Relaxed structures: MoSiC2

Films of MoSiC2 with (11-20) faces were cut to different thicknesses. Each has the bulk's composition, and bare surfaces. Indices refer to the conventional cell of the ordered crystal (P63mc). The in-plane lattice was held at the bulk's, and all atoms relaxed.

The (11-20) surface of MoSiC2 (P63mc), 4.6 Å film, relaxed in LDA:
24
Lattice="11.0491 0 0 0 5.3174 0 0 0 16.0704" pbc="T T F"
C 5.321 2.388 6.432
C 10.845 2.929 6.432
C 8.312 0.929 6.532
C 2.788 4.388 6.532
Si 9.136 2.503 6.747
Si 3.611 2.815 6.747
Mo 6.406 0.831 6.775
Mo 0.881 4.486 6.775
Si 8.907 0.003 8.035
C 10.768 0.33 8.035
C 2.759 1.741 8.035
Mo 0.671 2.09 8.035
Mo 6.196 3.228 8.035
C 8.283 3.576 8.035
C 5.244 4.987 8.035
Si 3.382 5.315 8.035
Mo 6.406 0.831 9.296
Si 9.136 2.503 9.324
Si 3.611 2.815 9.324
Mo 0.881 4.486 9.296
C 8.312 0.929 9.538
C 2.788 4.388 9.538
C 5.321 2.388 9.638
C 10.845 2.929 9.638

The (11-20) surface of MoSiC2 (P63mc), 6.1 Å film, relaxed in LDA:
32
Lattice="11.0491 0 0 0 5.3174 0 0 0 17.6056" pbc="T T F"
C 5.347 2.439 6.359
C 10.871 2.879 6.359
C 8.274 1.014 6.582
C 2.75 4.304 6.582
Mo 6.35 0.892 6.733
Si 9.164 2.547 6.733
Si 3.64 2.77 6.733
Mo 0.825 4.426 6.733
Si 8.928 0.051 7.993
C 10.816 0.333 7.969
C 2.827 1.722 8.004
C 8.351 3.595 8.004
C 5.291 4.984 7.969
Si 3.403 5.266 7.993
Mo 0.757 2.121 8.072
Mo 6.281 3.196 8.072
Mo 6.281 0.538 9.534
Mo 0.757 4.78 9.534
C 8.351 0.936 9.601
C 5.291 2.326 9.636
Si 3.403 2.607 9.613
Si 8.928 2.71 9.613
C 10.816 2.992 9.636
C 2.827 4.381 9.601
Si 3.64 0.112 10.873
Mo 0.825 1.767 10.872
Mo 6.35 3.55 10.872
Si 9.164 5.206 10.873
C 2.75 1.645 11.024
C 8.274 3.672 11.024
C 10.871 0.22 11.247
C 5.347 5.097 11.247

The (11-20) surface of MoSiC2 (P63mc), 7.7 Å film, relaxed in LDA:
40
Lattice="11.0491 0 0 0 5.3174 0 0 0 19.1408" pbc="T T F"
C 5.348 2.554 6.335
C 10.872 2.764 6.335
C 8.262 0.917 6.599
C 2.737 4.4 6.599
Mo 6.339 0.957 6.721
Si 9.165 2.445 6.745
Si 3.64 2.872 6.745
Mo 0.814 4.36 6.721
Si 3.425 0.035 8.018
C 10.862 0.192 8.035
C 2.85 1.8 8.011
Mo 0.743 1.998 7.963
Mo 6.268 3.319 7.963
C 8.374 3.518 8.011
C 5.338 5.125 8.035
Si 8.95 5.282 8.018
Mo 6.296 0.832 9.57
C 8.379 0.827 9.57
C 5.306 2.631 9.57
Si 8.899 2.623 9.57
Si 3.374 2.694 9.57
C 10.83 2.686 9.57
Mo 0.771 4.485 9.57
C 2.854 4.491 9.57
Si 3.425 0.035 11.123
C 10.862 0.192 11.105
C 2.85 1.8 11.13
C 8.374 3.518 11.13
C 5.338 5.125 11.105
Si 8.95 5.282 11.123
Mo 0.743 1.998 11.178
Mo 6.268 3.319 11.178
Mo 6.339 0.957 12.42
Si 9.165 2.445 12.396
Si 3.64 2.872 12.396
Mo 0.814 4.36 12.42
C 8.262 0.917 12.541
C 2.737 4.4 12.541
C 5.348 2.554 12.806
C 10.872 2.764 12.806
